Relaxed structures: GeSb2S2Te2

In GeSb2S2Te2, every Sb atom was replaced by In or Bi. Each began in the structure of GeSb2S2Te2, and the atoms and the lattice relaxed within its symmetry.

GeSb2S2Te2 (R3m), unstable to distortion according to a learned potential, relaxed in rVV10:
{"group": "R3m", "cell": {"a": 4.146, "c": 39.189}, "sites": [["Ge", "3a", 0, 0, 0.9873], ["S", "3a", 0, 0, 0.293], ["S", "3a", 0, 0, 0.5676], ["Sb", "3a", 0, 0, 0.1442], ["Sb", "3a", 0, 0, 0.8678], ["Te", "3a", 0, 0, 0.4293], ["Te", "3a", 0, 0, 0.7107]]}

GeBi2S2Te2 (R3m), unstable to distortion according to a learned potential, relaxed in rVV10:
{"group": "R3m", "cell": {"a": 4.204, "c": 39.805}, "sites": [["Bi", "3a", 0, 0, 0.1287], ["Bi", "3a", 0, 0, 0.8588], ["Ge", "3a", 0, 0, 0.0119], ["S", "3a", 0, 0, 0.4281], ["S", "3a", 0, 0, 0.7049], ["Te", "3a", 0, 0, 0.2925], ["Te", "3a", 0, 0, 0.5751]]}
